Relaxed structures: Sn4S5Se3

One point defect at a time was put into Sn4S5Se3: Se-on-S antisite (site 1 of 5); S vacancy (site 5 of 5); S interstitial. The perfect cell has 24 atoms. Its lattice was held, and the atoms relaxed.

Sn4S5Se3 (P1), relaxed in PBE+D3(BJ) (VASP):
24
Lattice="-1.6112 -3.7344 6.2534 1.6112 -3.7344 -6.2534 12.2167 1.8672 -0.179" pbc="T T T"
Se 1.659 -3.734 -6.231
S 10.35 -1.867 -5.102
Sn 5.421 -3.735 -3.058
Se 0.858 -1.867 -3.123
Sn 11.238 -1.867 -2.653
S 9.551 -3.734 -1.983
S 9.551 0.001 -1.983
S 6.565 -1.868 -1.64
Se 3.313 -3.735 -1.362
Se 0.048 -3.734 0.022
Sn 4.62 -5.602 0.093
Sn 4.62 -1.867 0.093
Sn 10.418 -3.734 0.466
Sn 10.418 0 0.466
S 8.738 -1.867 1.151
S 5.767 -3.735 1.49
S 5.767 0 1.49
S 2.669 -5.602 1.795
S 2.669 -1.868 1.795
Se -0.753 -1.867 3.13
Sn 3.81 -3.735 3.195
Sn 9.627 -1.867 3.601
S 4.954 -1.868 4.613
Se 1.702 -3.735 4.891

A neutral Se-on-S antisite (site 1 of 5) in Sn4S5Se3 (P1), 24-atom cell, relaxed in PBE+D3(BJ) (VASP):
24
Lattice="-1.6112 -3.7344 6.2534 1.6112 -3.7344 -6.2534 12.2167 1.8672 -0.179" pbc="T T T"
S 10.345 -1.862 -5.103
Se 0.849 -1.866 -3.114
Sn 5.441 -3.745 -3.049
Sn 11.227 -1.867 -2.655
S 9.545 -3.733 -1.978
S 9.541 0.001 -1.983
S 6.582 -1.868 -1.638
Se 3.334 -3.743 -1.359
Se 0.042 -3.726 0.018
Se 0.041 -0.006 0.017
Sn 4.649 -5.602 0.087
Sn 4.63 -1.868 0.094
Sn 10.421 -3.733 0.469
Sn 10.408 0.001 0.467
S 8.734 -1.87 1.149
S 5.786 -3.733 1.492
S 5.787 -0.003 1.492
Se 2.531 -5.603 1.756
S 2.686 -1.868 1.805
Se -0.761 -1.866 3.131
Sn 3.829 -3.725 3.204
Sn 9.615 -1.865 3.598
S 4.983 -1.868 4.616
Se 1.723 -3.728 4.894

A neutral S vacancy (site 5 of 5) in Sn4S5Se3 (P1), 24-atom cell, relaxed in PBE+D3(BJ) (VASP):
23
Lattice="-1.6112 -3.7344 6.2534 1.6112 -3.7344 -6.2534 12.2167 1.8672 -0.179" pbc="T T T"
S 10.311 -1.928 -5.135
Sn 5.134 -3.715 -2.913
Sn 11.205 -1.904 -2.688
S 9.519 -3.786 -2.043
S 9.527 -0.024 -2.005
S 6.709 -2.041 -1.937
S 6.511 -5.578 -1.606
Se 3.292 -3.333 -1.123
Se 12.215 -1.909 -0.182
Sn 4.395 -5.414 -0.033
Se 0.026 -0.019 -0.002
Sn 5.26 -1.679 0.347
Sn 10.363 -3.778 0.424
Sn 10.403 -0.025 0.443
S 8.689 -1.894 1.118
S 5.815 -4.071 1.527
S 2.599 -5.607 1.79
S 2.777 -1.792 1.828
Se -0.794 -5.623 3.086
Se -0.766 -1.887 3.108
Sn 3.835 -3.731 3.204
Sn 9.611 -1.892 3.577
Se 1.782 -3.719 4.955

A neutral S interstitial in Sn4S5Se3 (P1), 24-atom cell, relaxed in PBE+D3(BJ) (VASP):
25
Lattice="-1.6112 -3.7344 6.2534 1.6112 -3.7344 -6.2534 12.2167 1.8672 -0.179" pbc="T T T"
Se 1.763 -3.732 -6.153
S 10.36 -1.869 -5.073
S 2.173 -3.732 -3.986
Sn 5.52 -3.737 -3.068
Sn 11.179 -1.868 -2.592
S 9.421 -3.692 -1.94
S 9.416 -0.042 -1.945
S 6.663 -1.874 -1.657
Se 3.407 -3.737 -1.351
Sn 4.751 -5.616 0.088
Se 0.059 -3.728 0.068
Sn 4.743 -1.857 0.087
Sn 10.367 -3.701 0.476
Sn 10.362 -0.028 0.472
S 8.608 -1.861 1.021
S 5.912 -3.735 1.466
S 5.879 -0.004 1.504
S 2.794 -5.564 1.775
S 2.793 -1.907 1.779
Se 11.344 -3.619 3.087
Se 11.344 -0.115 3.08
Sn 3.953 -3.735 3.191
Sn 9.255 -1.866 3.424
S 5.067 -1.864 4.601
Se 1.824 -3.735 4.879
